Trigonal RhCo from first principles

The starting structure is that of Co (P6_3/mmc), with 1/2 of the Co replaced by Rh in one ordered arrangement.

VASP relaxed the cell in PBEsol, with PBE PAW potentials (Co, Rh_pv), a 450 eV cutoff, Gaussian smearing of 0.1 eV. That geometry also served for all-electron LDA (FLEUR). A copy was also relaxed with the machine-learned potential SevenNet-l3i5.

Computing times, on virtual CPUs of a shared server
Method | k-points | One run
PBEsol (VASP) | 14×14×1 | not given
LDA (FLEUR) | 14×14×1 | 49 min on 8 CPUs
SevenNet-l3i5 | n/a | 1.7 s on 1 CPU
One run is the wall time to compute the 16-atom cell from scratch, at fixed geometry with those k-points, plus any analysis of its bands, orbitals and charges, which differs between methods.

The spins were started parallel, and another order may lie lower.

The crystal is trigonal (P3m1). Its primitive cell in fractional coordinates:
a, b, c = 2.614, 2.614, 33.047 Å; α, β, γ = 90°, 90°, 120°
Co 0.3333 0.6667 0.0311
Co 0.3333 0.6667 0.1568
Co 0.6667 0.3333 0.2136
Co 0.6667 0.3333 0.4722
Co 0.6667 0.3333 0.5979
Co 0.3333 0.6667 0.6548
Co 0.3333 0.6667 0.7806
Co 0.3333 0.6667 0.9058
Rh 0.6667 0.3333 0.0936
Rh 0.3333 0.6667 0.2758
Rh 0.6667 0.3333 0.3431
Rh 0.3333 0.6667 0.4104
Rh 0.3333 0.6667 0.5347
Rh 0.6667 0.3333 0.7179
Rh 0.6667 0.3333 0.8431
Rh 0.6667 0.3333 0.9685

Method | Formation energy (eV/atom) | Spin moment per atom (μB) | Volume per atom (Å³) | Bulk modulus (GPa)
PBEsol | 0.067 | 1.06 | 12.22 | n/a
SevenNet-l3i5 | 0.057 | n/a | 12.60 | 207
LDA | n/a | 0.95 | n/a | n/a

It has no band gap in PBEsol, and the states at the Fermi level are mainly Rh d and Co d.

At 0 K, SevenNet-l3i5 finds no imaginary vibration at the zone centre. In PBEsol it is unstable against its elements.